Relaxed structures: K3TaNb2O9

In K3TaNb2O9, every K atom was replaced by Li, Na or Rb. Each began in the structure of K3TaNb2O9, and the atoms and the lattice relaxed within its symmetry.

Rb3TaNb2O9 (Cm), held on the lattice of K3TaNb2O9, relaxed in PBEsol (VASP):
{"group": "Cm", "cell": {"a": 5.649, "b": 16.935, "c": 4.006, "beta": 90.08}, "sites": [["Nb", "4b", 0.0096, 0.1666, 0.4982], ["O", "2a", 0.0255, 0.5, 0.974], ["O", "4b", 0.0251, 0.1667, 0.9701], ["O", "4b", 0.2758, 0.0833, 0.4738], ["O", "4b", 0.276, 0.4165, 0.4738], ["O", "4b", 0.2768, 0.2504, 0.4728], ["Rb", "2a", 0.0194, 0, 0.9811], ["Rb", "4b", 0.0183, 0.3331, 0.9827], ["Ta", "2a", 0.0111, 0.5, 0.4825]]}
